Relaxed structures: TiO

Films of TiO with (010) faces were cut to different thicknesses. Each has the bulk's composition, and bare surfaces. The in-plane lattice was held at the bulk's, and all atoms relaxed.

The (010) surface of TiO (C2/m), 4.1 Å film, relaxed in PBEsol (Quantum ESPRESSO):
20
Lattice="5.763 0.0002 0 -2.749 8.7933 0 0 0 15.0629" pbc="T T F"
O 0 0 6.303
O 2.864 2.817 6.398
O 0.147 2.887 6.377
O 2.867 5.907 6.377
O 0.151 5.977 6.398
Ti 1.507 4.397 6.536
Ti 1.47 1.329 6.638
Ti 1.544 7.465 6.638
Ti 4.399 1.538 6.669
Ti -1.385 7.255 6.669
Ti -0.011 2.859 8.394
Ti 2.918 3.068 8.425
Ti 0.096 5.725 8.425
Ti 3.025 5.935 8.394
Ti 2.881 0 8.527
O 4.242 1.51 8.686
O 1.525 1.58 8.665
O 1.489 7.213 8.665
O -1.228 7.283 8.686
O -1.374 4.397 8.76

The (010) surface of TiO (C2/m), 6.2 Å film, relaxed in PBEsol (Quantum ESPRESSO):
30
Lattice="5.763 0.0002 0 -2.749 8.7933 0 0 0 17.1257" pbc="T T F"
O 0 0 6.257
O 2.876 2.824 6.465
O 0.175 2.878 6.452
O 2.84 5.915 6.452
O 0.138 5.97 6.465
Ti 1.514 1.292 6.57
Ti 4.408 1.546 6.621
Ti 1.507 4.397 6.643
Ti -1.393 7.247 6.621
Ti 1.5 7.501 6.57
Ti 2.881 0 8.563
O 1.482 1.462 8.563
O 4.408 1.466 8.563
Ti 0.094 2.994 8.563
Ti 2.979 3.023 8.563
O -1.374 4.397 8.563
Ti 0.035 5.77 8.563
Ti 2.92 5.8 8.563
O -1.393 7.327 8.563
O 1.532 7.332 8.563
Ti 4.408 1.546 10.504
Ti 1.507 4.397 10.482
Ti -1.393 7.247 10.504
Ti 1.514 1.292 10.556
Ti 1.5 7.501 10.556
O 2.876 2.824 10.661
O 0.175 2.878 10.674
O 2.84 5.915 10.674
O 0.138 5.97 10.661
O 0 0 10.869

The (010) surface of TiO (C2/m), 8.3 Å film, relaxed in PBEsol (Quantum ESPRESSO):
40
Lattice="5.763 0.0002 0 -2.749 8.7933 0 0 0 19.1886" pbc="T T F"
O 0 0 6.272
O 2.875 2.819 6.446
O 0.159 2.871 6.437
O 2.855 5.923 6.437
O 0.139 5.975 6.446
Ti 1.499 1.303 6.582
Ti 4.399 1.522 6.622
Ti 1.507 4.397 6.587
Ti -1.385 7.271 6.622
Ti 1.515 7.491 6.582
Ti 0.079 2.969 8.528
Ti 2.937 3.053 8.526
O -1.374 4.397 8.549
Ti 0.077 5.741 8.526
Ti 2.935 5.824 8.528
Ti 2.881 0 8.587
O 1.494 1.471 8.576
O 4.349 1.492 8.577
O -1.334 7.302 8.577
O 1.52 7.323 8.576
O 0 0 10.639
O 0.04 2.905 10.612
O 2.894 2.926 10.613
Ti 1.507 4.397 10.602
O 0.12 5.867 10.613
O 2.974 5.888 10.612
Ti 1.451 1.344 10.663
Ti 4.31 1.428 10.66
Ti -1.296 7.366 10.66
Ti 1.563 7.45 10.663
Ti 2.881 0 12.601
Ti -0.01 2.874 12.567
Ti 2.89 3.094 12.607
Ti 0.124 5.699 12.607
Ti 3.024 5.919 12.567
O 1.513 1.578 12.743
O 1.501 7.215 12.743
O 4.229 1.526 12.752
O -1.215 7.268 12.752
O -1.374 4.397 12.916
